Relaxed structures: Lu3ScGe4

Biaxial strain was applied to Lu3ScGe4 in the (010) plane. Positive strain is tensile. Indices refer to the conventional cell of the ordered crystal (Cm). The atoms and the rest of the lattice relaxed, so that the only stress is the imposed one.

Lu3ScGe4 (Cm), relaxed in r2SCAN+rVV10:
{"group": "Cm", "cell": {"a": 8.21, "b": 7.657, "c": 5.551, "beta": 111.7}, "sites": [["Ge", "2a", 0.1674, 0.5, 0.171], ["Ge", "2a", 0.1707, 0, 0.1818], ["Ge", "4b", 0.0809, 0.2488, 0.8232], ["Lu", "2a", 0.3051, 0.5, 0.7224], ["Lu", "4b", 0.4438, 0.2496, 0.2757], ["Sc", "2a", 0.3074, 0, 0.7269]]}

Lu3ScGe4 (Cm), -2% biaxial strain in the (010) plane, relaxed in r2SCAN:
{"group": "Cm", "cell": {"a": 8.074, "b": 7.783, "c": 5.462, "beta": 111.69}, "sites": [["Ge", "2a", 0.1672, 0.5, 0.1711], ["Ge", "2a", 0.1712, 0, 0.1829], ["Ge", "4b", 0.0807, 0.2489, 0.8228], ["Lu", "2a", 0.3055, 0.5, 0.7233], ["Lu", "4b", 0.4436, 0.2496, 0.2747], ["Sc", "2a", 0.3074, 0, 0.7278]]}

Lu3ScGe4 (Cm), -2% biaxial strain in the (010) plane, relaxed in PBEsol:
{"group": "Cm", "cell": {"a": 8.01, "b": 7.714, "c": 5.415, "beta": 111.7}, "sites": [["Ge", "2a", 0.1668, 0.5, 0.1699], ["Ge", "2a", 0.1711, 0, 0.1822], ["Ge", "4b", 0.081, 0.2486, 0.8238], ["Lu", "2a", 0.3051, 0.5, 0.7223], ["Lu", "4b", 0.4437, 0.2497, 0.2752], ["Sc", "2a", 0.3076, 0, 0.7276]]}

Lu3ScGe4 (Cm), -1% biaxial strain in the (010) plane, relaxed in r2SCAN:
{"group": "Cm", "cell": {"a": 8.156, "b": 7.734, "c": 5.517, "beta": 111.69}, "sites": [["Ge", "2a", 0.1673, 0.5, 0.1711], ["Ge", "2a", 0.1709, 0, 0.1824], ["Ge", "4b", 0.0808, 0.2488, 0.823], ["Lu", "2a", 0.3054, 0.5, 0.7229], ["Lu", "4b", 0.4437, 0.2496, 0.2751], ["Sc", "2a", 0.3075, 0, 0.7275]]}

Lu3ScGe4 (Cm), -1% biaxial strain in the (010) plane, relaxed in PBEsol:
{"group": "Cm", "cell": {"a": 8.091, "b": 7.664, "c": 5.47, "beta": 111.7}, "sites": [["Ge", "2a", 0.1669, 0.5, 0.17], ["Ge", "2a", 0.1708, 0, 0.1819], ["Ge", "4b", 0.081, 0.2485, 0.8238], ["Lu", "2a", 0.305, 0.5, 0.722], ["Lu", "4b", 0.4438, 0.2496, 0.2756], ["Sc", "2a", 0.3077, 0, 0.7274]]}

Lu3ScGe4 (Cm), +1% biaxial strain in the (010) plane, relaxed in r2SCAN:
{"group": "Cm", "cell": {"a": 8.321, "b": 7.644, "c": 5.629, "beta": 111.69}, "sites": [["Ge", "2a", 0.1676, 0.5, 0.1714], ["Ge", "2a", 0.1705, 0, 0.1817], ["Ge", "4b", 0.0808, 0.2488, 0.8229], ["Lu", "2a", 0.3051, 0.5, 0.7224], ["Lu", "4b", 0.4438, 0.2494, 0.2758], ["Sc", "2a", 0.3075, 0, 0.727]]}

Lu3ScGe4 (Cm), +1% biaxial strain in the (010) plane, relaxed in PBEsol:
{"group": "Cm", "cell": {"a": 8.255, "b": 7.571, "c": 5.581, "beta": 111.7}, "sites": [["Ge", "2a", 0.1673, 0.5, 0.1704], ["Ge", "2a", 0.1705, 0, 0.1815], ["Ge", "4b", 0.081, 0.2484, 0.8235], ["Lu", "2a", 0.3047, 0.5, 0.7215], ["Lu", "4b", 0.4439, 0.2495, 0.2762], ["Sc", "2a", 0.3078, 0, 0.7272]]}

Lu3ScGe4 (Cm), +2% biaxial strain in the (010) plane, relaxed in r2SCAN:
{"group": "Cm", "cell": {"a": 8.403, "b": 7.604, "c": 5.684, "beta": 111.69}, "sites": [["Ge", "2a", 0.1678, 0.5, 0.1715], ["Ge", "2a", 0.1703, 0, 0.1814], ["Ge", "4b", 0.0808, 0.2487, 0.8229], ["Lu", "2a", 0.305, 0.5, 0.7221], ["Lu", "4b", 0.4439, 0.2494, 0.2762], ["Sc", "2a", 0.3075, 0, 0.7268]]}

Lu3ScGe4 (Cm), +2% biaxial strain in the (010) plane, relaxed in PBEsol:
{"group": "Cm", "cell": {"a": 8.337, "b": 7.527, "c": 5.636, "beta": 111.7}, "sites": [["Ge", "2a", 0.1674, 0.5, 0.1705], ["Ge", "2a", 0.1703, 0, 0.1813], ["Ge", "4b", 0.0809, 0.2483, 0.8234], ["Lu", "2a", 0.3046, 0.5, 0.7213], ["Lu", "4b", 0.444, 0.2495, 0.2764], ["Sc", "2a", 0.3078, 0, 0.7272]]}

Lu3ScGe4 (Cm), +2% biaxial strain in the (010) plane, relaxed in r2SCAN+rVV10:
{"group": "Cm", "cell": {"a": 8.374, "b": 7.573, "c": 5.663, "beta": 111.69}, "sites": [["Ge", "2a", 0.1677, 0.5, 0.1713], ["Ge", "2a", 0.1703, 0, 0.1812], ["Ge", "4b", 0.0808, 0.2487, 0.8231], ["Lu", "2a", 0.3049, 0.5, 0.7218], ["Lu", "4b", 0.444, 0.2495, 0.2765], ["Sc", "2a", 0.3074, 0, 0.7264]]}

Lu3ScGe4 (Cm), +2% biaxial strain in the (010) plane, other dimensions held, relaxed in r2SCAN:
{"group": "Cm", "cell": {"a": 8.403, "b": 7.688, "c": 5.684, "beta": 111.69}, "sites": [["Ge", "2a", 0.1678, 0.5, 0.172], ["Ge", "2a", 0.1705, 0, 0.182], ["Ge", "4b", 0.0807, 0.2488, 0.8224], ["Lu", "2a", 0.3053, 0.5, 0.723], ["Lu", "4b", 0.4437, 0.2494, 0.2753], ["Sc", "2a", 0.3077, 0, 0.7276]]}

Lu3ScGe4 (Cm), +2% biaxial strain in the (010) plane, other dimensions held, relaxed in PBEsol:
{"group": "Cm", "cell": {"a": 8.337, "b": 7.617, "c": 5.636, "beta": 111.7}, "sites": [["Ge", "2a", 0.1675, 0.5, 0.1709], ["Ge", "2a", 0.1705, 0, 0.1817], ["Ge", "4b", 0.0809, 0.2484, 0.8231], ["Lu", "2a", 0.3048, 0.5, 0.7221], ["Lu", "4b", 0.4438, 0.2495, 0.2757], ["Sc", "2a", 0.3079, 0, 0.7278]]}
